Relaxed structures: Mg4RhGa

One point defect at a time was put into Mg4RhGa: Mg vacancy; Ga vacancy; Rh vacancy. The perfect cell has 24 atoms. Its lattice was held, and the atoms relaxed.

Mg4RhGa (I4/mcm), relaxed in r2SCAN (VASP):
{"group": "I4/mcm", "cell": {"a": 6.504, "c": 10.846}, "sites": [["Ga", "4c", 0, 0, 0], ["Mg", "16l", 0.1721, 0.3279, 0.3623], ["Rh", "4a", 0, 0, 0.25]]}

Mg4RhGa (I4/mcm), relaxed in PBEsol (VASP):
{"group": "I4/mcm", "cell": {"a": 6.517, "c": 10.763}, "sites": [["Ga", "4c", 0, 0, 0], ["Mg", "16l", 0.1706, 0.3294, 0.3621], ["Rh", "4a", 0, 0, 0.25]]}

A neutral Mg vacancy in Mg4RhGa (I4/mcm), 24-atom cell, relaxed in r2SCAN (VASP):
23
Lattice="-6.5045 0 0 0 -6.5045 0 0 0 10.8457" pbc="T T T"
Ga -0.046 -6.438 0.061
Ga -3.185 -3.299 0.061
Mg -4.343 -5.422 1.483
Mg -0.825 -4.078 1.534
Mg -2.17 -1.091 1.483
Rh -0.06 -6.42 2.644
Rh -3.168 -3.313 2.644
Mg -4.611 -1.359 3.59
Mg -2.133 -5.385 3.876
Mg -5.325 -4.452 3.953
Mg -1.2 -2.073 3.953
Ga -3.264 -3.268 5.413
Ga -0.015 -0.012 5.413
Mg -2.124 -5.376 6.924
Mg -5.38 -4.407 6.93
Mg -1.155 -2.128 6.93
Mg -4.442 -1.19 6.875
Rh -3.282 -3.249 8.207
Rh -6.501 -0.029 8.207
Mg -1.082 -4.334 9.334
Mg -4.37 -5.392 9.378
Mg -2.14 -1.118 9.378
Mg -5.331 -2.079 9.538

A neutral Mg vacancy in Mg4RhGa (I4/mcm), 24-atom cell, relaxed in PBEsol (VASP):
23
Lattice="-6.5169 0 0 0 -6.5169 0 0 0 10.7632" pbc="T T T"
Ga -0.038 -6.468 0.064
Ga -3.21 -3.296 0.064
Mg -4.342 -5.438 1.475
Mg -0.805 -4.063 1.516
Mg -2.179 -1.083 1.475
Rh -0.061 -6.426 2.631
Rh -3.167 -3.319 2.631
Mg -4.614 -1.355 3.541
Mg -2.152 -5.411 3.844
Mg -5.343 -4.438 3.921
Mg -1.18 -2.084 3.921
Ga -3.264 -3.268 5.37
Ga -0.009 -0.005 5.37
Mg -4.438 -1.179 6.826
Mg -2.142 -5.4 6.872
Mg -5.401 -4.4 6.884
Mg -1.142 -2.143 6.884
Rh -3.287 -3.255 8.141
Rh -6.514 -0.029 8.141
Mg -4.372 -5.414 9.302
Mg -1.096 -4.355 9.271
Mg -2.156 -1.113 9.302
Mg -5.37 -2.112 9.468

A neutral Ga vacancy in Mg4RhGa (I4/mcm), 24-atom cell, relaxed in r2SCAN (VASP):
{"group": "P4/m", "cell": {"a": 6.504, "c": 10.846}, "sites": [["Ga", "1b", 0, 0, 0.5], ["Ga", "1c", 0.5, 0.5, 0], ["Ga", "1d", 0.5, 0.5, 0.5], ["Mg", "8l", 0.1575, 0.6872, 0.1375], ["Mg", "8l", 0.1811, 0.3356, 0.3612], ["Rh", "2g", 0, 0, 0.2719], ["Rh", "2h", 0.5, 0.5, 0.2332]]}

A neutral Ga vacancy in Mg4RhGa (I4/mcm), 24-atom cell, relaxed in PBEsol (VASP):
{"group": "P4/m", "cell": {"a": 6.517, "c": 10.763}, "sites": [["Ga", "1b", 0, 0, 0.5], ["Ga", "1c", 0.5, 0.5, 0], ["Ga", "1d", 0.5, 0.5, 0.5], ["Mg", "8l", 0.1572, 0.6871, 0.1372], ["Mg", "8l", 0.1792, 0.3368, 0.3612], ["Rh", "2g", 0, 0, 0.2715], ["Rh", "2h", 0.5, 0.5, 0.2344]]}

A neutral Rh vacancy in Mg4RhGa (I4/mcm), 24-atom cell, relaxed in r2SCAN (VASP):
{"group": "P422", "cell": {"a": 6.504, "c": 10.846}, "sites": [["Ga", "2g", 0, 0, 0.2534], ["Ga", "2h", 0.5, 0.5, 0.2545], ["Mg", "8p", 0.171, 0.3251, 0.3881], ["Mg", "8p", 0.1714, 0.3326, 0.1153], ["Rh", "1b", 0, 0, 0.5], ["Rh", "1c", 0.5, 0.5, 0], ["Rh", "1d", 0.5, 0.5, 0.5]]}

A neutral Rh vacancy in Mg4RhGa (I4/mcm), 24-atom cell, relaxed in PBEsol (VASP):
{"group": "P422", "cell": {"a": 6.517, "c": 10.763}, "sites": [["Ga", "2g", 0, 0, 0.2539], ["Ga", "2h", 0.5, 0.5, 0.2534], ["Mg", "8p", 0.1691, 0.3334, 0.1147], ["Mg", "8p", 0.1697, 0.3269, 0.3883], ["Rh", "1b", 0, 0, 0.5], ["Rh", "1c", 0.5, 0.5, 0], ["Rh", "1d", 0.5, 0.5, 0.5]]}
